K3CoZn2F9 (C2/m)

The starting structure is that of K3MgCu2F9 (P4/mmm), with Mg replaced by Co, and Cu replaced by Zn.

Method
VASP relaxed the atoms and the lattice in PBE+U, with PBE PAW potentials (F, K_sv, Co, Zn), a 520 eV cutoff, Gaussian smearing of 0.05 eV, U = 3.32 eV on Co d and 6×6×2 k-points along the computed cell's own vectors. r2SCAN was run once at that geometry, with no U, from the same starting spins. The spins are collinear and spin–orbit coupling is left out, so no moment has an orbital part. An atom's moment is the part within a sphere round it, so the atoms' moments needn't add up to the cell's. In a test, such moments on V to Ni lay typically 0.2 to 0.4 μB from measured ordered moments.

Computing times, on virtual CPUs of a shared server
Method | k-points | Work | Runs | Total CPU time
PBE+U (VASP) | 6×6×2 | 1 cell of 15 atoms, relaxed | 7 | 8.4 h
r2SCAN (VASP) | 6×6×2 | 1 cell of 15 atoms, fixed geometry | 1 | 3 h
A total includes any relaxation, mostly from another method's geometry, and further runs for band edges, spin states, other properties or references, whose cells and meshes can differ.

The relaxed crystal lies within 0.1 Å of the higher symmetry P4/mmm. In a test of crystals so near a higher symmetry, about one in twenty had stopped over 1 meV per atom short of its minimum. The PBE+U formation energy is against the pure elements, each relaxed by the same method but with no U on Co. It includes the fitted corrections of Wang et al. (2021) that the Materials Project uses: −0.462 eV for each F and −1.638 eV for each Co. In a test on known compounds, such values lay typically 0.05 eV per atom from measured enthalpies, and over 0.18 in one case of ten. It doesn't show whether the crystal is stable against other compounds.

Structure
The crystal is monoclinic, C2/m (No. 12), with a = 5.840 Å, b = 5.841 Å, c = 12.386 Å, β = 90.0°. These and the sites are of the conventional cell, and the computed one has 15 atoms.

Element | Site | Position | Spin moment in PBE+U (μB) | Spin moment in r2SCAN (μB)
F | 4e | 1/4, 1/4, 0 | 0.05 | 0.07
F | 8j | 0.2500, 0.2501, 0.3331 | 0.00 | 0.00
F | 4i | 0.4985, 0, 0.1663 | 0.02 | 0.04
F | 2d | 0, 1/2, 1/2 | 0.00 | 0.00
K | 4i | 0.0020, 0, 0.1663 | 0.00 | 0.00
K | 2c | 0, 0, 1/2 | 0.00 | 0.00
Co | 2b | 0, 1/2, 0 | 2.81 | 2.76
Zn | 4i | 1/2, 0, 0.3331 | 0.00 | 0.00

Results
Net spin moment of the 15-atom cell: PBE+U gives 3.00 μB, r2SCAN gives 3.01 μB
Formation energy: PBE+U gives −2.776 eV/atom
Volume: PBE+U gives 14.08 Å³ per atom

In PBE+U the state given has parallel spins, and a gap at the computed k-points. Its spins started with sizes of 4 μB on Co. The crystal was relaxed from a start with parallel spins. No other order was tried, so the true one is left open. While the symmetry was kept, the lowest of these states had partly filled d levels and no gap. So it was relaxed again with no symmetry, which lets the d orbitals fill otherwise. That lowered it by 56 meV per atom, and gave the structure and values here. The orders weren't compared again. Any distortions of under 0.02 Å were then averaged out. The crystal started in the space group P4/mmm and ended in C2/m. That change may belong to this one state at 0 K, and need not be seen in a sample.